Relaxed structures: Li3SbS4

Biaxial strain was applied to Li3SbS4 in the (001) plane. Positive strain is tensile. Indices refer to the conventional cell of the ordered crystal (P-43m). The atoms and the rest of the lattice relaxed, so that the only stress is the imposed one.

Li3SbS4 (P-43m), relaxed in r2SCAN+SOC (our DFT code):
{"group": "P-43m", "cell": {"a": 5.574}, "sites": [["Li", "3c", 0, 0.5, 0.5], ["S", "4e", 0.2438, 0.2438, 0.2438], ["Sb", "1a", 0, 0, 0]]}

Li3SbS4 (P-43m), relaxed in SCAN+rVV10 (VASP):
{"group": "P-43m", "cell": {"a": 5.536}, "sites": [["Li", "3c", 0, 0.5, 0.5], ["S", "4e", 0.2458, 0.2458, 0.2458], ["Sb", "1a", 0, 0, 0]]}

Li3SbS4 (P-43m), -0.5% biaxial strain in the (001) plane, relaxed in r2SCAN (our DFT code):
{"group": "P-42m", "cell": {"a": 5.547, "c": 5.606}, "sites": [["Li", "1d", 0.5, 0.5, 0], ["Li", "2f", 0, 0.5, 0.5], ["S", "4n", 0.2443, 0.2443, 0.2436], ["Sb", "1a", 0, 0, 0]]}

Li3SbS4 (P-43m), -0.5% biaxial strain in the (001) plane, relaxed in PBEsol (our DFT code):
{"group": "P-42m", "cell": {"a": 5.511, "c": 5.571}, "sites": [["Li", "1d", 0.5, 0.5, 0], ["Li", "2f", 0, 0.5, 0.5], ["S", "4n", 0.2464, 0.2464, 0.2456], ["Sb", "1a", 0, 0, 0]]}

Li3SbS4 (P-43m), -0.5% biaxial strain in the (001) plane, relaxed in r2SCAN+SOC (our DFT code):
{"group": "P-42m", "cell": {"a": 5.546, "c": 5.606}, "sites": [["Li", "1d", 0.5, 0.5, 0], ["Li", "2f", 0, 0.5, 0.5], ["S", "4n", 0.2443, 0.2443, 0.2436], ["Sb", "1a", 0, 0, 0]]}

Li3SbS4 (P-43m), -0.5% biaxial strain in the (001) plane, relaxed in SCAN+rVV10 (VASP):
{"group": "P-42m", "cell": {"a": 5.508, "c": 5.568}, "sites": [["Li", "1d", 0.5, 0.5, 0], ["Li", "2f", 0, 0.5, 0.5], ["S", "4n", 0.2461, 0.2461, 0.2459], ["Sb", "1a", 0, 0, 0]]}

Li3SbS4 (P-43m), +0.5% biaxial strain in the (001) plane, relaxed in r2SCAN (our DFT code):
{"group": "P-42m", "cell": {"a": 5.603, "c": 5.543}, "sites": [["Li", "1d", 0.5, 0.5, 0], ["Li", "2f", 0, 0.5, 0.5], ["S", "4n", 0.2433, 0.2433, 0.244], ["Sb", "1a", 0, 0, 0]]}

Li3SbS4 (P-43m), +0.5% biaxial strain in the (001) plane, relaxed in PBEsol (our DFT code):
{"group": "P-42m", "cell": {"a": 5.566, "c": 5.505}, "sites": [["Li", "1d", 0.5, 0.5, 0], ["Li", "2f", 0, 0.5, 0.5], ["S", "4n", 0.2453, 0.2453, 0.2461], ["Sb", "1a", 0, 0, 0]]}

Li3SbS4 (P-43m), +0.5% biaxial strain in the (001) plane, relaxed in r2SCAN+SOC (our DFT code):
{"group": "P-42m", "cell": {"a": 5.602, "c": 5.543}, "sites": [["Li", "1d", 0.5, 0.5, 0], ["Li", "2f", 0, 0.5, 0.5], ["S", "4n", 0.2433, 0.2433, 0.244], ["Sb", "1a", 0, 0, 0]]}

Li3SbS4 (P-43m), +0.5% biaxial strain in the (001) plane, relaxed in SCAN+rVV10 (VASP):
{"group": "P-42m", "cell": {"a": 5.564, "c": 5.505}, "sites": [["Li", "1d", 0.5, 0.5, 0], ["Li", "2f", 0, 0.5, 0.5], ["S", "4n", 0.2454, 0.2454, 0.2458], ["Sb", "1a", 0, 0, 0]]}

Li3SbS4 (P-43m), +1% biaxial strain in the (001) plane, relaxed in r2SCAN (our DFT code):
{"group": "P-42m", "cell": {"a": 5.63, "c": 5.51}, "sites": [["Li", "1d", 0.5, 0.5, 0], ["Li", "2f", 0, 0.5, 0.5], ["S", "4n", 0.2428, 0.2428, 0.2442], ["Sb", "1a", 0, 0, 0]]}

Li3SbS4 (P-43m), +1% biaxial strain in the (001) plane, relaxed in PBEsol (our DFT code):
{"group": "P-42m", "cell": {"a": 5.594, "c": 5.47}, "sites": [["Li", "1d", 0.5, 0.5, 0], ["Li", "2f", 0, 0.5, 0.5], ["S", "4n", 0.2448, 0.2448, 0.2464], ["Sb", "1a", 0, 0, 0]]}

Li3SbS4 (P-43m), +1% biaxial strain in the (001) plane, relaxed in r2SCAN+SOC (our DFT code):
{"group": "P-42m", "cell": {"a": 5.63, "c": 5.51}, "sites": [["Li", "1d", 0.5, 0.5, 0], ["Li", "2f", 0, 0.5, 0.5], ["S", "4n", 0.2428, 0.2428, 0.2442], ["Sb", "1a", 0, 0, 0]]}

Li3SbS4 (P-43m), +1% biaxial strain in the (001) plane, relaxed in SCAN+rVV10 (VASP):
{"group": "P-42m", "cell": {"a": 5.591, "c": 5.428}, "sites": [["Li", "1d", 0.5, 0.5, 0], ["Li", "2f", 0, 0.5, 0.5], ["S", "4n", 0.245, 0.245, 0.2479], ["Sb", "1a", 0, 0, 0]]}

Li3SbS4 (P-43m), +1% biaxial strain in the (001) plane, other dimensions held, relaxed in r2SCAN (our DFT code):
{"group": "P-42m", "cell": {"a": 5.63, "c": 5.575}, "sites": [["Li", "1d", 0.5, 0.5, 0], ["Li", "2f", 0, 0.5, 0.5], ["S", "4n", 0.2423, 0.2423, 0.243], ["Sb", "1a", 0, 0, 0]]}

Li3SbS4 (P-43m), +1% biaxial strain in the (001) plane, other dimensions held, relaxed in PBEsol (our DFT code):
{"group": "P-42m", "cell": {"a": 5.594, "c": 5.538}, "sites": [["Li", "1d", 0.5, 0.5, 0], ["Li", "2f", 0, 0.5, 0.5], ["S", "4n", 0.2443, 0.2443, 0.245], ["Sb", "1a", 0, 0, 0]]}

Li3SbS4 (P-43m), +1% biaxial strain in the (001) plane, other dimensions held, relaxed in r2SCAN+SOC (our DFT code):
{"group": "P-42m", "cell": {"a": 5.63, "c": 5.574}, "sites": [["Li", "1d", 0.5, 0.5, 0], ["Li", "2f", 0, 0.5, 0.5], ["S", "4n", 0.2423, 0.2423, 0.243], ["Sb", "1a", 0, 0, 0]]}

Li3SbS4 (P-43m), +1% biaxial strain in the (001) plane, other dimensions held, relaxed in SCAN+rVV10 (VASP):
{"group": "P-42m", "cell": {"a": 5.591, "c": 5.536}, "sites": [["Li", "1d", 0.5, 0.5, 0], ["Li", "2f", 0, 0.5, 0.5], ["S", "4n", 0.2447, 0.2447, 0.2449], ["Sb", "1a", 0, 0, 0]]}
